Trigonal HfZr7C4As from first principles

This crystal was built from Hf8C4N (R-3m) by replacing 87.5% of the Hf by Zr in an ordered pattern, then replacing N by As.

Our DFT code relaxed the cell in r2SCAN, with our DFT code's soft PAW datasets, plane waves to 500 eV, Gaussian smearing of 0.1 eV. A copy was also relaxed with the hybrid HSE06 (our DFT code), PBEsol (our DFT code) and the machine-learned potential MACE-MPA-0.

Computing times, on virtual CPUs of a shared AMD EPYC server
Method | k-points | One run
r2SCAN (our DFT code) | 6×6×6 | 1.9 min on 1 CPU
PBEsol (our DFT code) | 6×6×6 | 73 s on 1 CPU
MS-PBEl (VASP) | 6×6×6 | not given
LAK (VASP) | 6×6×6 | not given
HSE06 (our DFT code) | 6×6×6 | 74 s on 8 CPUs
MACE-MPA-0 | n/a | under 1 s on 1 CPU
One run is the wall time to compute the 13-atom cell from scratch, at fixed geometry with those k-points, plus any analysis of its bands, orbitals and charges, which differs between methods.

The formation energy's elemental references include diamond-cubic C. HSE06 tends to make a metal's bands too wide and its moments too large, so a GGA is often nearer to measurement. The density of states is a broadened average over interpolated bands, and can be 20% or more from the value at the Fermi level itself.

data_HfZr7C4As
_symmetry_space_group_name_H-M 'R3m'
_symmetry_Int_Tables_number 160
_cell_length_a 6.755
_cell_length_b 6.755
_cell_length_c 17.467
_cell_angle_alpha 90
_cell_angle_beta 90
_cell_angle_gamma 120
loop_
_atom_site_label
_atom_site_fract_x
_atom_site_fract_y
_atom_site_fract_z
C1 0 0 0.9998
C2 0.5012 0.0025 0.0006
As1 0 0 0.4999
Hf1 0 0 0.7377
Zr1 0 0 0.2612
Zr2 0.1638 0.3277 0.0706
Zr3 0.503 0.0061 0.2625

At 0 K, PBEsol finds no imaginary vibration at the zone centre.

Property | r2SCAN | HSE06 | PBEsol | MACE-MPA-0
Formation energy (eV/atom) | −0.869 | −0.868 | −0.775 | −0.699
Volume per atom (Å³) | 17.70 | 17.50 | 17.24 | 17.93
Bulk modulus (GPa) | 130 | n/a | 131 | 109
Density of states within 0.4 eV of E_F (states/eV per atom) | 0.37 | 0.28 | 0.43 | n/a
Shear modulus (GPa) | 83 | n/a | 83 | 56
Debye temperature from elasticity (K) | 442 | n/a | 440 | 366
Highest phonon at Γ (cm⁻¹) | n/a | n/a | 609 | 491

It has no band gap in r2SCAN, and the states at the Fermi level are mainly Zr d. It has none in HSE06 either.